Relaxed structures: AgCuO4

In AgCuO4, every Ag atom was replaced by Li, Na or Au. Each began in the structure of AgCuO4, and the atoms and the lattice relaxed within its symmetry.

LiCuO4 (Amm2), held on the lattice of AgCuO4, relaxed in PBEsol (VASP):
{"group": "Amm2", "cell": {"a": 4.29, "b": 2.932, "c": 9.944}, "sites": [["Cu", "2b", 0.5, 0, 0.1605], ["Li", "2a", 0, 0, 0.8411], ["O", "2a", 0, 0, 0.1673], ["O", "2a", 0, 0, 0.5124], ["O", "2b", 0.5, 0, 0.5392], ["O", "2b", 0.5, 0, 0.7795]]}
